Tetragonal Ba2EuGe2 from first principles

The starting structure is that of Ba3Sn2 (P43212), with the Ba on one of its sites replaced by Eu, and Sn replaced by Ge.

Method
VASP relaxed the atoms and the lattice in PBE+U, with PBE PAW potentials (Ge_d, Ba_sv_GW, Eu), a 520 eV cutoff, Gaussian smearing of 0.1 eV, U = 6 eV on Eu f and 4×4×2 k-points along the computed cell's own vectors. The spins are collinear and spin–orbit coupling is left out, so no moment has an orbital part. An atom's moment is the part within a sphere round it, so the atoms' moments needn't add up to the cell's. In a test, a search of spin orders like the one below ended with antiparallel spins for three in four known antiferromagnets, and with parallel ones for seven in eight ferromagnets.

Computing times, on virtual CPUs of a shared Intel Xeon server
Method | k-points | Work | Runs | Total CPU time
PBE+U (VASP) | 4×4×2 | 1 cell of 20 atoms, relaxed | 10 | 48 h
A total includes any relaxation, mostly from another method's geometry, and further runs for band edges, spin states, other properties or references, whose cells and meshes can differ.

The PBE+U formation energy is against the pure elements, each relaxed by the same method, and has no fitted corrections. In a test on known compounds, such values lay typically 0.05 eV per atom from measured enthalpies, and over 0.18 in one case of ten. It doesn't show whether the crystal is stable against other compounds.

Structure
The crystal is tetragonal (P43212). Its 20-atom cell in JSON:
{"lattice_angstrom": [[6.2936, 0.0, 0.0], [0.0, 6.2936, 0.0], [0.0, 0.0, 16.7626]], "species": ["Ge", "Ge", "Ge", "Ge", "Ge", "Ge", "Ge", "Ge", "Ba", "Ba", "Ba", "Ba", "Ba", "Ba", "Ba", "Ba", "Eu", "Eu", "Eu", "Eu"], "fractional": [[0.3511, 0.4102, 0.2034], [0.6489, 0.5898, 0.7034], [0.9102, 0.1489, 0.4534], [0.0898, 0.8511, 0.9534], [0.5898, 0.6489, 0.2966], [0.4102, 0.3511, 0.7966], [0.1489, 0.9102, 0.5466], [0.8511, 0.0898, 0.0466], [0.3499, 0.9199, 0.1375], [0.6501, 0.0801, 0.6375], [0.4199, 0.1501, 0.3875], [0.5801, 0.8499, 0.8875], [0.0801, 0.6501, 0.3625], [0.9199, 0.3499, 0.8625], [0.1501, 0.4199, 0.6125], [0.8499, 0.5801, 0.1125], [0.8325, 0.1675, 0.25], [0.1675, 0.8325, 0.75], [0.6675, 0.6675, 0.5], [0.3325, 0.3325, 0.0]]}

Spin moments in μB, in the same order of atoms:
PBE+U: 0.00 0.00 0.00 0.00 0.00 0.00 0.00 0.00 0.00 0.00 0.00 0.00 0.00 0.00 0.00 0.00 6.77 6.77 −6.77 −6.77

Results
Net spin moment of the 20-atom cell: PBE+U gives 0.00 μB
Formation energy: PBE+U gives −0.530 eV/atom
Volume: PBE+U gives 33.20 Å³ per atom

In PBE+U the state given has antiparallel spins that cancel, and a gap at the computed k-points. Its spins started with sizes of 7 μB on Eu. The crystal was first relaxed from a start with parallel spins, and two other patterns of signs were then tried at that geometry. The lower lay 4 meV per atom of Eu below the first state, so it was relaxed in its turn and is the one given. The first had parallel spins, with a net moment of 28.00 μB for this cell. So small a difference leaves the true order open. The relaxation kept the symmetry of the atoms and their starting spins. Any distortions of under 0.02 Å were then averaged out.